Relaxed structures: Cd5ZnS5Se

In Cd5ZnS5Se, one S atom in 10 (site 3 of 3) was replaced by Br or Te. All runs used one cell of 24 atoms, in which the atoms and the lattice relaxed.

Cd5ZnS5Se (R3), relaxed in r2SCAN (VASP):
{"group": "R3", "cell": {"a": 7.153, "c": 20.215}, "sites": [["Cd", "3a", 0, 0, 0.5081], ["Cd", "3a", 0, 0, 0.8283], ["Cd", "9b", 0.0123, 0.344, 0.6647], ["S", "3a", 0, 0, 0.0504], ["S", "3a", 0, 0, 0.7025], ["S", "9b", 0.0231, 0.3487, 0.8721], ["Se", "3a", 0, 0, 0.378], ["Zn", "3a", 0, 0, 0.1682]]}

Cd5ZnS5Se (R3), relaxed in PBEsol (VASP):
{"group": "R3", "cell": {"a": 7.092, "c": 20.06}, "sites": [["Cd", "3a", 0, 0, 0.1716], ["Cd", "3a", 0, 0, 0.4919], ["Cd", "9b", 0.0022, 0.3229, 0.002], ["S", "3a", 0, 0, 0.2973], ["S", "3a", 0, 0, 0.9497], ["S", "9b", 0.0075, 0.3185, 0.7945], ["Se", "3a", 0, 0, 0.622], ["Zn", "3a", 0, 0, 0.8318]]}

Br substituting for S (site 3 of 3) in Cd5ZnS5Se (R3), 1 in 10, relaxed in r2SCAN (VASP):
24
Lattice="-7.2236 0 0 3.6118 6.2558 0 0 -4.1705 -13.6634" pbc="T T T"
Cd -1.169 -2.138 -13.646
Cd 2.436 0.057 -13.646
Cd -1.267 2.082 -13.646
S -1.363 -2.112 -11.069
S -4.713 -0.125 -11.069
S -1.147 2.236 -11.069
Cd 0 0 -10.514
Cd -3.612 2.085 -10.462
Zn -3.612 -2.085 -10.337
S -3.612 -2.085 -7.899
Se 0 0 -7.827
Br -3.612 2.085 -7.584
Cd -1.419 -1.846 -6.657
Cd -4.915 -0.306 -6.657
Cd -0.889 2.152 -6.657
S -4.969 -0.05 -4.155
S -1.084 1.978 -4.155
S 2.441 4.328 -4.155
Cd -3.612 2.085 -3.576
Zn 0 0 -3.365
Cd 0 4.171 -3.264
S 0 0 -0.986
Se -3.612 2.085 -0.933
S 0 4.171 -0.718

Br substituting for S (site 3 of 3) in Cd5ZnS5Se (R3), 1 in 10, relaxed in PBEsol (VASP):
24
Lattice="-7.1627 0 0 3.5813 6.203 0 0 -4.1354 -13.5545" pbc="T T T"
Cd -1.156 -2.118 -13.535
Cd 2.412 0.058 -13.535
Cd -1.257 2.06 -13.535
S -1.347 -2.092 -10.981
S -4.678 -0.121 -10.981
S -1.138 2.212 -10.981
Cd 0 0 -10.428
Cd -3.581 2.068 -10.376
Zn -3.581 -2.068 -10.25
S -3.581 -2.068 -7.83
Se 0 0 -7.765
Br -3.581 2.068 -7.531
Cd -1.401 -1.842 -6.605
Cd -4.867 -0.292 -6.605
Cd -0.895 2.134 -6.605
S -4.921 -0.048 -4.123
S -1.079 1.966 -4.123
S 2.419 4.285 -4.123
Cd -3.581 2.068 -3.546
Zn 0 0 -3.338
Cd 0 4.135 -3.245
S 0 0 -0.974
Se -3.581 2.068 -0.923
S 0 4.135 -0.72

Te substituting for S (site 3 of 3) in Cd5ZnS5Se (R3), 1 in 10, relaxed in r2SCAN (VASP):
24
Lattice="-7.2191 0 0 3.6095 6.2519 0 0 -4.1679 -13.5836" pbc="T T T"
Cd -4.866 -4.155 -13.578
Cd -1.187 -2.137 -13.578
Cd -4.775 0.04 -13.578
S -1.36 -2.106 -11.028
S -4.715 -0.125 -11.028
S -1.144 2.231 -11.028
Cd 0 0 -10.402
Cd -3.61 2.084 -10.267
Zn -3.61 -2.084 -10.245
S -3.61 -2.084 -7.846
Se 0 0 -7.752
Te -3.61 2.084 -7.478
Cd -1.389 -1.903 -6.663
Cd -4.877 -0.252 -6.663
Cd -0.953 2.154 -6.663
S -4.973 -0.08 -4.12
S -1.054 1.985 -4.12
S 2.417 4.347 -4.12
Cd -3.61 2.084 -3.642
Zn 0 0 -3.343
Cd 0 4.168 -3.233
S 0 0 -0.969
Se -3.61 2.084 -0.986
S 0 4.168 -0.699

Te substituting for S (site 3 of 3) in Cd5ZnS5Se (R3), 1 in 10, relaxed in PBEsol (VASP):
24
Lattice="-7.158 0 0 3.579 6.199 0 0 -4.1327 -13.4796" pbc="T T T"
Cd -4.824 -4.122 -13.472
Cd -1.176 -2.116 -13.472
Cd -4.737 0.04 -13.472
S -1.343 -2.088 -10.944
S -4.678 -0.119 -10.944
S -1.137 2.207 -10.944
Cd 0 0 -10.322
Zn -3.579 -2.066 -10.171
Cd -3.579 2.066 -10.187
S -3.579 -2.066 -7.786
Se 0 0 -7.693
Te -3.579 2.066 -7.421
Cd -1.379 -1.889 -6.609
Cd -4.832 -0.25 -6.609
Cd -0.946 2.139 -6.609
S -4.927 -0.077 -4.089
S -1.048 1.971 -4.089
S 2.396 4.306 -4.089
Cd -3.579 2.066 -3.621
Zn 0 0 -3.312
Cd 0 4.133 -3.212
S 0 0 -0.955
Se -3.579 2.066 -0.982
S 0 4.133 -0.698
